Crystal record: AuCuPd (P2/c)

This crystal was derived from AuAg2 (P-3m1; itself made from Ag by substitution) by replacing Ag by Pd, then making a 2 + 2 superlattice of Pd and Cu (11-20) planes ({110} on the underlying cubic axes).

Structure relaxed by PBEsol in a DFT program. Relaxed separately: the machine-learned potential PET-OMat-S.

Computing times, on virtual CPUs of a shared Intel Xeon (Granite Rapids) server
Method | k-points | One run
PBEsol | 7×6×5 | 3.9 min on 1 CPU
PET-OMat-S | n/a | under 1 s on 1 CPU
One run is the wall time to compute the 12-atom cell from scratch, at fixed geometry with those k-points, plus any analysis of its bands, orbitals and charges, which differs between methods.

The density of states is a broadened average over interpolated bands, and can be 20% or more from the value at the Fermi level itself.

Monoclinic, P2/c (No. 13), with a = 6.624 Å, b = 5.514 Å, c = 4.765 Å, β = 90.4°
Cu 4g (0.657, 0.622, 0.085)
Pd 4g (0.658, 0.138, 0.077)
Au 2e (0, 0.380, 1/4), 2e (0, 0.126, 3/4)

Property | Method and value
Formation energy (eV/atom) | PBEsol gives −0.042, PET-OMat-S gives −0.062
Volume per atom (Å³) | PBEsol gives 14.50, PET-OMat-S gives 15.22
Bulk modulus (GPa) | PET-OMat-S gives 146
Density of states within 0.4 eV of E_F (states/eV per atom) | PBEsol gives 0.42

It has no band gap in PBEsol.

At 0 K, PET-OMat-S finds no imaginary vibration in a supercell of 24 atoms.